Relaxed structures: NbNiGe

Biaxial strain was applied to NbNiGe in the (001) plane. Positive strain is tensile. The atoms and the rest of the lattice relaxed, so that the only stress is the imposed one.

NbNiGe (Pnma), -2% biaxial strain in the (001) plane, relaxed in r2SCAN (VASP):
{"group": "Pnma", "cell": {"a": 6.168, "b": 3.679, "c": 7.314}, "sites": [["Ge", "4c", 0.2171, 0.75, 0.6182], ["Nb", "4c", 0.0203, 0.25, 0.8269], ["Ni", "4c", 0.1594, 0.25, 0.4289]]}

NbNiGe (Pnma), -2% biaxial strain in the (001) plane, relaxed in PBEsol (VASP):
{"group": "Pnma", "cell": {"a": 6.119, "b": 3.675, "c": 7.278}, "sites": [["Ge", "4c", 0.2192, 0.75, 0.6184], ["Nb", "4c", 0.0211, 0.25, 0.8255], ["Ni", "4c", 0.1592, 0.25, 0.4299]]}

NbNiGe (Pnma), -1% biaxial strain in the (001) plane, relaxed in r2SCAN (VASP):
{"group": "Pnma", "cell": {"a": 6.231, "b": 3.717, "c": 7.239}, "sites": [["Ge", "4c", 0.2172, 0.75, 0.6167], ["Nb", "4c", 0.0184, 0.25, 0.8249], ["Ni", "4c", 0.1595, 0.25, 0.4291]]}

NbNiGe (Pnma), -1% biaxial strain in the (001) plane, relaxed in PBEsol (VASP):
{"group": "Pnma", "cell": {"a": 6.182, "b": 3.712, "c": 7.203}, "sites": [["Ge", "4c", 0.2192, 0.75, 0.6168], ["Nb", "4c", 0.0191, 0.25, 0.8234], ["Ni", "4c", 0.1594, 0.25, 0.4301]]}

NbNiGe (Pnma), +1% biaxial strain in the (001) plane, relaxed in r2SCAN (VASP):
{"group": "Pnma", "cell": {"a": 6.357, "b": 3.792, "c": 7.105}, "sites": [["Ge", "4c", 0.2177, 0.75, 0.6139], ["Nb", "4c", 0.015, 0.25, 0.8214], ["Ni", "4c", 0.1589, 0.25, 0.4297]]}

NbNiGe (Pnma), +1% biaxial strain in the (001) plane, relaxed in PBEsol (VASP):
{"group": "Pnma", "cell": {"a": 6.307, "b": 3.787, "c": 7.069}, "sites": [["Ge", "4c", 0.2194, 0.75, 0.6141], ["Nb", "4c", 0.0157, 0.25, 0.8199], ["Ni", "4c", 0.159, 0.25, 0.4307]]}

NbNiGe (Pnma), +2% biaxial strain in the (001) plane, relaxed in r2SCAN (VASP):
{"group": "Pnma", "cell": {"a": 6.42, "b": 3.83, "c": 7.043}, "sites": [["Ge", "4c", 0.2176, 0.75, 0.6125], ["Nb", "4c", 0.0133, 0.25, 0.8198], ["Ni", "4c", 0.1588, 0.25, 0.4299]]}

NbNiGe (Pnma), +2% biaxial strain in the (001) plane, relaxed in PBEsol (VASP):
{"group": "Pnma", "cell": {"a": 6.369, "b": 3.825, "c": 7.007}, "sites": [["Ge", "4c", 0.2195, 0.75, 0.6128], ["Nb", "4c", 0.0141, 0.25, 0.8183], ["Ni", "4c", 0.1586, 0.25, 0.4311]]}

NbNiGe (Pnma), +2% biaxial strain in the (001) plane, other dimensions held, relaxed in r2SCAN (VASP):
{"group": "Pnma", "cell": {"a": 6.42, "b": 3.83, "c": 7.169}, "sites": [["Ge", "4c", 0.2173, 0.75, 0.6139], ["Nb", "4c", 0.015, 0.25, 0.8219], ["Ni", "4c", 0.1594, 0.25, 0.4297]]}

NbNiGe (Pnma), +2% biaxial strain in the (001) plane, other dimensions held, relaxed in PBEsol (VASP):
{"group": "Pnma", "cell": {"a": 6.369, "b": 3.825, "c": 7.134}, "sites": [["Ge", "4c", 0.2193, 0.75, 0.6141], ["Nb", "4c", 0.0157, 0.25, 0.8202], ["Ni", "4c", 0.1591, 0.25, 0.4308]]}
